Relaxed structures: Mg2GeSiO6

Films of Mg2GeSiO6 with (010) faces were cut to different thicknesses. Each has the bulk's composition, and bare surfaces. Indices refer to the conventional cell of the ordered crystal (P21/c). The in-plane lattice was held at the bulk's, and all atoms relaxed.

Mg2GeSiO6 (P21/c), relaxed in r2SCAN+rVV10:
{"group": "P2_1/c", "cell": {"a": 4.847, "b": 5.027, "c": 8.546, "beta": 124.43}, "sites": [["Ge", "2c", 0, 0, 0.5], ["Mg", "4e", 0.2663, 0.0598, 0.2501], ["O", "4e", 0.1435, 0.0432, 0.7573], ["O", "4e", 0.2575, 0.6909, 0.5578], ["O", "4e", 0.3761, 0.2046, 0.5601], ["Si", "2b", 0.5, 0, 0]]}

The (010) surface of Mg2GeSiO6 (P21/c), 5.0 Å film, relaxed in HSE06:
20
Lattice="4.8543 -0.0013 0 -0.0162 7.0533 0 0 0 17.5904" pbc="T T F"
O 3.732 0.087 6.598
O 3.908 3.402 6.65
Mg 4.617 5.296 7.12
Mg 0.034 1.668 7.197
O 2.025 1.749 7.429
Si 2.6 0.037 7.785
Ge 2.603 3.464 7.839
O 2.872 5.337 8.005
O 0.919 6.748 8.068
O 0.887 3.946 8.328
O 3.322 0.419 9.263
O 3.354 3.22 9.522
O 0.453 1.811 9.585
Si 0.165 3.564 9.806
Ge 0.168 6.991 9.751
O 4.444 5.275 10.161
Mg 2.453 5.194 10.394
Mg 2.198 1.77 10.47
O 1.473 6.929 10.94
O 1.297 3.614 10.993

The (010) surface of Mg2GeSiO6 (P21/c), 5.0 Å film, relaxed in PBEsol:
20
Lattice="4.8762 0 0 -0.0144 7.0841 0 0 0 17.5904" pbc="T T F"
O 3.751 0.078 6.593
O 3.929 3.423 6.638
Mg 4.638 5.323 7.12
Mg 0.033 1.674 7.237
O 2.04 1.752 7.422
Si 2.612 0.04 7.783
Ge 2.617 3.478 7.833
O 2.891 5.363 8.043
O 0.92 6.779 8.052
O 0.885 3.97 8.313
O 3.33 0.428 9.277
O 0.461 1.82 9.547
O 3.365 3.237 9.539
Si 0.167 3.582 9.807
Ge 0.172 7.02 9.758
O 4.471 5.294 10.168
Mg 2.464 5.216 10.354
Mg 2.207 1.781 10.471
O 1.306 3.62 10.998
O 1.483 6.965 10.952

The (010) surface of Mg2GeSiO6 (P21/c), 5.0 Å film, relaxed in r2SCAN:
20
Lattice="4.8561 0.0024 0 -0.0109 7.0657 0 0 0 17.5904" pbc="T T F"
O 3.722 0.081 6.578
O 3.926 3.406 6.656
Mg 4.63 5.305 7.116
Mg 0.031 1.655 7.199
O 2.023 1.763 7.419
Si 2.598 0.038 7.773
Ge 2.606 3.474 7.837
O 2.884 5.348 8.013
O 0.919 6.767 8.054
O 0.892 3.971 8.347
O 3.325 0.439 9.243
O 3.352 3.236 9.536
O 0.461 1.814 9.577
Si 0.165 3.569 9.817
Ge 0.173 7.005 9.754
O 4.445 5.297 10.171
Mg 2.454 5.189 10.391
Mg 2.207 1.771 10.475
O 1.493 6.938 10.934
O 1.289 3.613 11.012

The (010) surface of Mg2GeSiO6 (P21/c), 5.0 Å film, relaxed in r2SCAN+rVV10:
20
Lattice="4.8506 -0.0002 0 -0.0146 7.0448 0 0 0 17.5904" pbc="T T F"
O 3.719 0.077 6.58
O 3.918 3.396 6.656
Mg 4.622 5.288 7.112
Mg 0.03 1.652 7.207
O 2.02 1.754 7.418
Si 2.595 0.037 7.775
Ge 2.601 3.462 7.838
O 2.882 5.331 8.026
O 0.913 6.742 8.055
O 0.887 3.961 8.345
O 3.32 0.438 9.246
O 3.346 3.219 9.536
O 0.464 1.809 9.564
Si 0.162 3.559 9.815
Ge 0.168 6.985 9.752
O 4.438 5.277 10.173
Mg 2.448 5.175 10.384
Mg 2.204 1.766 10.478
O 1.486 6.918 10.934
O 1.286 3.6 11.01

The (010) surface of Mg2GeSiO6 (P21/c), 7.6 Å film, relaxed in HSE06:
30
Lattice="4.8543 -0.0013 0 -0.0162 7.0533 0 0 0 20.1137" pbc="T T F"
O 3.842 3.401 6.532
O 3.74 0.123 6.599
Mg 4.773 1.719 6.987
O 1.859 1.685 7.27
Mg 4.638 5.299 7.325
Si 2.51 0.077 7.702
Ge 2.498 3.399 7.675
O 2.72 5.33 7.731
O 0.911 6.736 8.349
O 0.864 3.848 8.434
O 3.275 0.408 9.159
O 3.362 3.119 9.227
Mg 2.349 5.277 9.714
O 0.515 1.808 10.047
Ge 0 0 10.057
Si -0.008 3.527 10.057
O 4.324 5.244 10.066
Mg 2.489 1.775 10.399
O 1.476 3.934 10.887
O 1.563 6.644 10.954
O 3.974 3.204 11.679
O 3.927 0.316 11.764
O 2.118 1.722 12.382
Ge 2.34 3.653 12.439
Si 2.328 6.975 12.412
Mg 0.201 1.753 12.788
O 2.979 5.367 12.844
Mg 0.065 5.333 13.126
O 1.098 6.929 13.515
O 0.996 3.651 13.581

The (010) surface of Mg2GeSiO6 (P21/c), 7.6 Å film, relaxed in PBEsol:
30
Lattice="4.8762 0 0 -0.0144 7.0841 0 0 0 20.1137" pbc="T T F"
O 3.885 3.419 6.524
O 3.772 0.132 6.593
Mg 4.795 1.73 7.077
O 1.871 1.696 7.268
Mg 4.667 5.327 7.3
Si 2.526 0.083 7.688
Ge 2.515 3.42 7.653
O 2.736 5.359 7.712
O 0.914 6.767 8.336
O 0.867 3.878 8.434
O 3.285 0.417 9.162
O 3.377 3.133 9.225
Mg 2.357 5.293 9.704
O 0.525 1.817 10.037
Ge 0 0 10.057
Si -0.007 3.542 10.057
O 4.336 5.267 10.077
Mg 2.505 1.791 10.409
O 1.485 3.951 10.889
O 1.577 6.667 10.951
O 3.995 3.206 11.679
O 3.948 0.317 11.778
O 2.126 1.725 12.402
Si 2.336 7.001 12.426
Ge 2.346 3.664 12.46
Mg 0.195 1.757 12.814
O 2.991 5.388 12.845
Mg 0.067 5.355 13.037
O 1.09 6.952 13.52
O 0.977 3.665 13.59

The (010) surface of Mg2GeSiO6 (P21/c), 7.6 Å film, relaxed in r2SCAN:
30
Lattice="4.8561 0.0024 0 -0.0109 7.0657 0 0 0 20.1137" pbc="T T F"
O 3.861 3.409 6.528
O 3.747 0.131 6.595
Mg 4.779 1.723 7.034
O 1.866 1.696 7.276
Mg 4.652 5.314 7.296
Si 2.514 0.083 7.698
Ge 2.505 3.414 7.664
O 2.736 5.344 7.728
O 0.914 6.748 8.342
O 0.868 3.871 8.438
O 3.275 0.417 9.16
O 3.365 3.131 9.223
Mg 2.35 5.278 9.711
O 0.522 1.81 10.03
Ge 0 0 10.057
Si -0.005 3.533 10.057
O 4.324 5.258 10.084
Mg 2.495 1.79 10.403
O 1.48 3.937 10.891
O 1.57 6.651 10.954
O 3.977 3.197 11.676
O 3.931 0.32 11.772
O 2.11 1.724 12.385
Ge 2.34 3.654 12.45
Si 2.331 6.985 12.415
Mg 0.193 1.754 12.818
O 2.979 5.373 12.837
Mg 0.066 5.345 13.08
O 1.099 6.937 13.518
O 0.984 3.659 13.585

The (010) surface of Mg2GeSiO6 (P21/c), 7.6 Å film, relaxed in r2SCAN+rVV10:
30
Lattice="4.8506 -0.0002 0 -0.0146 7.0448 0 0 0 20.1137" pbc="T T F"
O 3.859 3.401 6.533
O 3.744 0.131 6.599
Mg 4.772 1.719 7.067
O 1.864 1.692 7.282
Mg 4.644 5.298 7.286
Si 2.51 0.082 7.699
Ge 2.5 3.407 7.665
O 2.731 5.327 7.734
O 0.906 6.728 8.342
O 0.862 3.863 8.441
O 3.27 0.414 9.162
O 3.358 3.12 9.223
Mg 2.346 5.262 9.712
O 0.522 1.804 10.019
Ge 0 0 10.057
Si -0.007 3.522 10.057
O 4.314 5.241 10.095
Mg 2.49 1.782 10.401
O 1.478 3.925 10.89
O 1.566 6.631 10.952
O 3.974 3.182 11.672
O 3.93 0.317 11.772
O 2.105 1.717 12.38
Ge 2.336 3.638 12.448
Si 2.326 6.963 12.414
Mg 0.192 1.747 12.827
O 2.972 5.352 12.832
Mg 0.064 5.325 13.046
O 1.092 6.914 13.515
O 0.977 3.644 13.58

The (010) surface of Mg2GeSiO6 (P21/c), 10.1 Å film, relaxed in HSE06:
40
Lattice="4.8543 -0.0013 0 -0.0162 7.0533 0 0 0 22.637" pbc="T T F"
O 3.672 0.074 6.507
O 3.902 3.398 6.609
Mg 4.783 1.633 6.947
O 1.88 1.739 7.255
Mg 4.642 5.265 7.297
Si 2.523 0.065 7.687
Ge 2.533 3.396 7.742
O 2.778 5.334 7.871
O 0.887 6.789 8.218
O 0.905 3.908 8.515
O 3.334 0.482 9.081
O 3.371 3.155 9.31
Mg 2.442 5.211 9.887
Ge 0.069 0.068 9.962
O 0.611 1.832 9.96
Si 0.075 3.48 10.034
O 4.409 5.278 10.158
Mg 2.548 1.727 10.503
O 1.574 6.695 10.969
O 1.458 3.939 11.055
O 3.893 0.412 11.582
O 4.01 3.167 11.668
Mg 0.113 5.254 12.134
O 1.99 1.752 12.479
Si 2.495 7.006 12.603
Mg 0.023 1.685 12.75
Ge 2.488 3.594 12.675
O 3.03 5.358 12.677
O 0.936 6.682 13.327
O 0.898 4.009 13.556
O 3.34 0.38 14.122
O 3.322 3.261 14.419
O 0.359 1.808 14.766
Si 0.088 3.592 14.95
Ge 0.098 6.924 14.895
Mg 2.223 1.739 15.34
O 4.299 5.265 15.382
Mg 2.348 5.16 15.69
O 1.467 6.925 16.028
O 1.236 3.601 16.13

The (010) surface of Mg2GeSiO6 (P21/c), 10.1 Å film, relaxed in PBEsol:
40
Lattice="4.8762 0 0 -0.0144 7.0841 0 0 0 22.637" pbc="T T F"
O 3.692 0.069 6.472
O 3.951 3.404 6.608
Mg 4.806 1.618 7
O 1.891 1.75 7.238
Mg 4.674 5.286 7.272
Si 2.537 0.065 7.656
Ge 2.553 3.41 7.721
O 2.797 5.359 7.851
O 0.885 6.826 8.182
O 0.914 3.95 8.522
O 3.349 0.501 9.057
O 3.373 3.177 9.321
O 0.616 1.843 9.938
Mg 2.44 5.22 9.866
Ge 0.063 0.066 9.956
Si 0.071 3.496 10.032
O 4.416 5.302 10.159
Mg 2.552 1.728 10.494
O 1.592 6.723 10.955
O 1.46 3.963 11.064
O 3.905 0.421 11.573
O 4.037 3.181 11.682
Mg 0.107 5.27 12.143
O 1.986 1.76 12.478
Si 2.502 7.038 12.605
Ge 2.494 3.608 12.681
O 3.047 5.385 12.699
Mg 0.009 1.678 12.771
O 0.928 6.719 13.316
O 0.904 4.043 13.58
O 3.36 0.408 14.115
O 3.331 3.284 14.455
O 0.366 1.817 14.786
Ge 0.107 6.953 14.916
Si 0.092 3.607 14.981
Mg 2.243 1.744 15.365
O 4.322 5.292 15.399
Mg 2.36 5.16 15.637
O 1.506 6.946 16.029
O 1.247 3.611 16.165

The (010) surface of Mg2GeSiO6 (P21/c), 10.1 Å film, relaxed in r2SCAN:
40
Lattice="4.8561 0.0024 0 -0.0109 7.0657 0 0 0 22.637" pbc="T T F"
O 3.668 0.073 6.484
O 3.93 3.397 6.614
Mg 4.789 1.618 6.971
O 1.884 1.753 7.252
Mg 4.659 5.274 7.274
Si 2.525 0.066 7.67
Ge 2.543 3.407 7.732
O 2.793 5.345 7.86
O 0.888 6.807 8.195
O 0.914 3.938 8.53
O 3.336 0.495 9.062
O 3.367 3.168 9.316
O 0.612 1.837 9.944
Mg 2.433 5.207 9.87
Ge 0.062 0.066 9.961
Si 0.074 3.485 10.034
O 4.401 5.294 10.164
Mg 2.545 1.727 10.497
O 1.584 6.705 10.957
O 1.457 3.952 11.063
O 3.891 0.42 11.574
O 4.017 3.174 11.68
Mg 0.111 5.258 12.14
O 1.978 1.76 12.473
Si 2.497 7.019 12.603
Ge 2.485 3.6 12.676
O 3.035 5.371 12.693
Mg 0.01 1.673 12.767
O 0.933 6.7 13.321
O 0.903 4.027 13.575
O 3.348 0.406 14.107
O 3.321 3.275 14.442
O 0.37 1.811 14.777
Ge 0.109 6.938 14.905
Si 0.092 3.598 14.967
Mg 2.237 1.74 15.363
O 4.306 5.287 15.385
Mg 2.356 5.15 15.666
O 1.497 6.928 16.023
O 1.234 3.605 16.153

The (010) surface of Mg2GeSiO6 (P21/c), 10.1 Å film, relaxed in r2SCAN+rVV10:
40
Lattice="4.8506 -0.0002 0 -0.0146 7.0448 0 0 0 22.637" pbc="T T F"
O 3.667 0.07 6.489
O 3.926 3.385 6.619
Mg 4.783 1.612 6.991
O 1.882 1.745 7.257
Mg 4.652 5.258 7.271
Si 2.521 0.065 7.673
Ge 2.538 3.398 7.736
O 2.788 5.327 7.865
O 0.882 6.783 8.201
O 0.909 3.928 8.533
O 3.331 0.492 9.066
O 3.359 3.156 9.319
O 0.612 1.831 9.94
Mg 2.426 5.193 9.87
Ge 0.061 0.065 9.964
Si 0.071 3.476 10.036
O 4.391 5.275 10.168
Mg 2.54 1.719 10.497
O 1.58 6.684 10.959
O 1.456 3.939 11.064
O 3.888 0.417 11.573
O 4.013 3.162 11.678
Mg 0.107 5.242 12.14
O 1.973 1.753 12.469
Si 2.489 6.999 12.601
Ge 2.479 3.587 12.673
O 3.03 5.353 12.697
Mg 0.008 1.67 12.767
O 0.926 6.678 13.318
O 0.899 4.015 13.571
O 3.342 0.405 14.104
O 3.314 3.261 14.436
O 0.37 1.805 14.772
Ge 0.105 6.92 14.901
Si 0.089 3.588 14.964
Mg 2.234 1.735 15.366
O 4.299 5.267 15.38
Mg 2.351 5.135 15.646
O 1.494 6.908 16.018
O 1.234 3.592 16.148
